Relaxed structures: Te

A uniaxial stress strained pure Te along [1-100]. Positive strain is tensile. The atoms and the rest of the lattice relaxed, so that the only stress is the imposed one.

Te (P3221), relaxed in LDA (GPAW):
{"group": "P3_221", "cell": {"a": 4.259, "c": 5.916}, "sites": [["Te", "3a", 0, 0.2867, "1/3"]]}

Te (P3221), -1.5% uniaxial strain along [1-100], relaxed in PBE+D3(BJ) (VASP):
{"group": "C2", "cell": {"a": 7.353, "b": 4.328, "c": 6.0, "beta": 90.49}, "sites": [["Te", "2a", 0, 0.2852, 0], ["Te", "4c", 0.1438, 0.8574, 0.3335]]}

Te (P3221), -1.5% uniaxial strain along [1-100], relaxed in LDA (CP2K):
{"group": "C2", "cell": {"a": 7.395, "b": 4.353, "c": 5.947, "beta": 90.48}, "sites": [["Te", "2a", 0, 0.2877, 0], ["Te", "4c", 0.1453, 0.8562, 0.3335]]}

Te (P3221), -3% uniaxial strain along [1-100], relaxed in PBE+D3(BJ) (VASP):
{"group": "C2", "cell": {"a": 7.241, "b": 4.352, "c": 6.021, "beta": 91.01}, "sites": [["Te", "2a", 0, 0.2848, 0], ["Te", "4c", 0.1448, 0.8576, 0.3336]]}

Te (P3221), -3% uniaxial strain along [1-100], relaxed in LDA (CP2K):
{"group": "C2", "cell": {"a": 7.282, "b": 4.377, "c": 5.97, "beta": 91.01}, "sites": [["Te", "2a", 0, 0.2871, 0], ["Te", "4c", 0.1464, 0.8564, 0.3337]]}

Te (P3221), -4.5% uniaxial strain along [1-100], relaxed in PBE+D3(BJ) (VASP):
{"group": "C2", "cell": {"a": 7.13, "b": 4.381, "c": 6.041, "beta": 91.6}, "sites": [["Te", "2a", 0, 0.2843, 0], ["Te", "4c", 0.1456, 0.8578, 0.3337]]}

Te (P3221), -4.5% uniaxial strain along [1-100], relaxed in LDA (GPAW):
{"group": "C2", "cell": {"a": 7.046, "b": 4.328, "c": 5.983, "beta": 91.56}, "sites": [["Te", "2a", 0, 0.2855, 0], ["Te", "4c", 0.1461, 0.8572, 0.3337]]}

Te (P3221), -4.5% uniaxial strain along [1-100], relaxed in r2SCAN+rVV10 (VASP):
{"group": "C2", "cell": {"a": 7.394, "b": 4.552, "c": 6.008, "beta": 91.49}, "sites": [["Te", "2a", 0, 0.264, 0], ["Te", "4c", 0.1365, 0.868, 0.3339]]}

Te (P3221), -4.5% uniaxial strain along [1-100], other dimensions held, relaxed in PBE+D3(BJ) (VASP):
{"group": "C2", "cell": {"a": 7.129, "b": 4.31, "c": 5.975, "beta": 90.0}, "sites": [["Te", "2a", 0, 0.7128, 0], ["Te", "4c", 0.149, 0.1436, 0.6677]]}

Te (P3221), -4.5% uniaxial strain along [1-100], other dimensions held, relaxed in LDA (CP2K):
{"group": "C2", "cell": {"a": 7.169, "b": 4.334, "c": 5.922, "beta": 90.0}, "sites": [["Te", "2a", 0, 0.7102, 0], ["Te", "4c", 0.1505, 0.1449, 0.6675]]}
